Relaxed structures: In2Al3As3P2

Biaxial strain was applied to In2Al3As3P2 in the (0001) plane. Positive strain is tensile. Indices refer to the conventional cell of the ordered crystal (R3m). The atoms and the rest of the lattice relaxed, so that the only stress is the imposed one.

In2Al3As3P2 (R3m), relaxed in r2SCAN+D4:
{"group": "R3m", "cell": {"a": 4.067, "c": 49.739}, "sites": [["Al", "3a", 0, 0, 0.6001], ["Al", "3a", 0, 0, 0.7994], ["Al", "3a", 0, 0, 0.9986], ["As", "3a", 0, 0, 0.1483], ["As", "3a", 0, 0, 0.3476], ["As", "3a", 0, 0, 0.9493], ["In", "3a", 0, 0, 0.2012], ["In", "3a", 0, 0, 0.4005], ["P", "3a", 0, 0, 0.5529], ["P", "3a", 0, 0, 0.7521]]}

In2Al3As3P2 (R3m), -1% biaxial strain in the (0001) plane, relaxed in r2SCAN:
{"group": "R3m", "cell": {"a": 4.04, "c": 50.166}, "sites": [["Al", "3a", 0, 0, 0.6], ["Al", "3a", 0, 0, 0.7993], ["Al", "3a", 0, 0, 0.9985], ["As", "3a", 0, 0, 0.1485], ["As", "3a", 0, 0, 0.3477], ["As", "3a", 0, 0, 0.9494], ["In", "3a", 0, 0, 0.201], ["In", "3a", 0, 0, 0.4003], ["P", "3a", 0, 0, 0.553], ["P", "3a", 0, 0, 0.7523]]}

In2Al3As3P2 (R3m), -1% biaxial strain in the (0001) plane, relaxed in PBEsol:
{"group": "R3m", "cell": {"a": 4.032, "c": 50.032}, "sites": [["Al", "3a", 0, 0, 0.0015], ["Al", "3a", 0, 0, 0.2007], ["Al", "3a", 0, 0, 0.4001], ["As", "3a", 0, 0, 0.0506], ["As", "3a", 0, 0, 0.6521], ["As", "3a", 0, 0, 0.8515], ["In", "3a", 0, 0, 0.5997], ["In", "3a", 0, 0, 0.799], ["P", "3a", 0, 0, 0.2478], ["P", "3a", 0, 0, 0.4471]]}

In2Al3As3P2 (R3m), -0.5% biaxial strain in the (0001) plane, relaxed in r2SCAN:
{"group": "R3m", "cell": {"a": 4.06, "c": 50.032}, "sites": [["Al", "3a", 0, 0, 0.0015], ["Al", "3a", 0, 0, 0.2007], ["Al", "3a", 0, 0, 0.4], ["As", "3a", 0, 0, 0.0506], ["As", "3a", 0, 0, 0.6523], ["As", "3a", 0, 0, 0.8516], ["In", "3a", 0, 0, 0.5996], ["In", "3a", 0, 0, 0.7989], ["P", "3a", 0, 0, 0.2478], ["P", "3a", 0, 0, 0.4471]]}

In2Al3As3P2 (R3m), -0.5% biaxial strain in the (0001) plane, relaxed in PBEsol:
{"group": "R3m", "cell": {"a": 4.053, "c": 49.886}, "sites": [["Al", "3a", 0, 0, 0.6], ["Al", "3a", 0, 0, 0.7994], ["Al", "3a", 0, 0, 0.9986], ["As", "3a", 0, 0, 0.1485], ["As", "3a", 0, 0, 0.3478], ["As", "3a", 0, 0, 0.9493], ["In", "3a", 0, 0, 0.2011], ["In", "3a", 0, 0, 0.4005], ["P", "3a", 0, 0, 0.5528], ["P", "3a", 0, 0, 0.7521]]}

In2Al3As3P2 (R3m), +0.5% biaxial strain in the (0001) plane, relaxed in r2SCAN:
{"group": "R3m", "cell": {"a": 4.101, "c": 49.77}, "sites": [["Al", "3a", 0, 0, 0.0013], ["Al", "3a", 0, 0, 0.2005], ["Al", "3a", 0, 0, 0.3999], ["As", "3a", 0, 0, 0.0508], ["As", "3a", 0, 0, 0.6525], ["As", "3a", 0, 0, 0.8517], ["In", "3a", 0, 0, 0.5994], ["In", "3a", 0, 0, 0.7987], ["P", "3a", 0, 0, 0.2479], ["P", "3a", 0, 0, 0.4472]]}

In2Al3As3P2 (R3m), +0.5% biaxial strain in the (0001) plane, relaxed in PBEsol:
{"group": "R3m", "cell": {"a": 4.093, "c": 49.601}, "sites": [["Al", "3a", 0, 0, 0.6001], ["Al", "3a", 0, 0, 0.7995], ["Al", "3a", 0, 0, 0.9987], ["As", "3a", 0, 0, 0.1483], ["As", "3a", 0, 0, 0.3476], ["As", "3a", 0, 0, 0.9491], ["In", "3a", 0, 0, 0.2013], ["In", "3a", 0, 0, 0.4007], ["P", "3a", 0, 0, 0.5526], ["P", "3a", 0, 0, 0.752]]}

In2Al3As3P2 (R3m), +1% biaxial strain in the (0001) plane, relaxed in r2SCAN:
{"group": "R3m", "cell": {"a": 4.122, "c": 49.642}, "sites": [["Al", "3a", 0, 0, 0.0013], ["Al", "3a", 0, 0, 0.2005], ["Al", "3a", 0, 0, 0.3998], ["As", "3a", 0, 0, 0.0509], ["As", "3a", 0, 0, 0.6525], ["As", "3a", 0, 0, 0.8518], ["In", "3a", 0, 0, 0.5993], ["In", "3a", 0, 0, 0.7986], ["P", "3a", 0, 0, 0.248], ["P", "3a", 0, 0, 0.4473]]}

In2Al3As3P2 (R3m), +1% biaxial strain in the (0001) plane, relaxed in PBEsol:
{"group": "R3m", "cell": {"a": 4.114, "c": 49.463}, "sites": [["Al", "3a", 0, 0, 0.6002], ["Al", "3a", 0, 0, 0.7996], ["Al", "3a", 0, 0, 0.9988], ["As", "3a", 0, 0, 0.1482], ["As", "3a", 0, 0, 0.3476], ["As", "3a", 0, 0, 0.949], ["In", "3a", 0, 0, 0.2014], ["In", "3a", 0, 0, 0.4008], ["P", "3a", 0, 0, 0.5525], ["P", "3a", 0, 0, 0.7519]]}

In2Al3As3P2 (R3m), +1% biaxial strain in the (0001) plane, relaxed in r2SCAN+D4:
{"group": "R3m", "cell": {"a": 4.108, "c": 49.476}, "sites": [["Al", "3a", 0, 0, 0.6002], ["Al", "3a", 0, 0, 0.7995], ["Al", "3a", 0, 0, 0.9987], ["As", "3a", 0, 0, 0.1482], ["As", "3a", 0, 0, 0.3475], ["As", "3a", 0, 0, 0.9491], ["In", "3a", 0, 0, 0.2014], ["In", "3a", 0, 0, 0.4007], ["P", "3a", 0, 0, 0.5527], ["P", "3a", 0, 0, 0.752]]}

In2Al3As3P2 (R3m), +1% biaxial strain in the (0001) plane, other dimensions held, relaxed in r2SCAN:
{"group": "R3m", "cell": {"a": 4.122, "c": 49.9}, "sites": [["Al", "3a", 0, 0, 0.0013], ["Al", "3a", 0, 0, 0.2005], ["Al", "3a", 0, 0, 0.3999], ["As", "3a", 0, 0, 0.0508], ["As", "3a", 0, 0, 0.6525], ["As", "3a", 0, 0, 0.8517], ["In", "3a", 0, 0, 0.5993], ["In", "3a", 0, 0, 0.7986], ["P", "3a", 0, 0, 0.248], ["P", "3a", 0, 0, 0.4473]]}

In2Al3As3P2 (R3m), +1% biaxial strain in the (0001) plane, other dimensions held, relaxed in PBEsol:
{"group": "R3m", "cell": {"a": 4.114, "c": 49.742}, "sites": [["Al", "3a", 0, 0, 0.6001], ["Al", "3a", 0, 0, 0.7995], ["Al", "3a", 0, 0, 0.9987], ["As", "3a", 0, 0, 0.1483], ["As", "3a", 0, 0, 0.3476], ["As", "3a", 0, 0, 0.9491], ["In", "3a", 0, 0, 0.2014], ["In", "3a", 0, 0, 0.4007], ["P", "3a", 0, 0, 0.5526], ["P", "3a", 0, 0, 0.752]]}
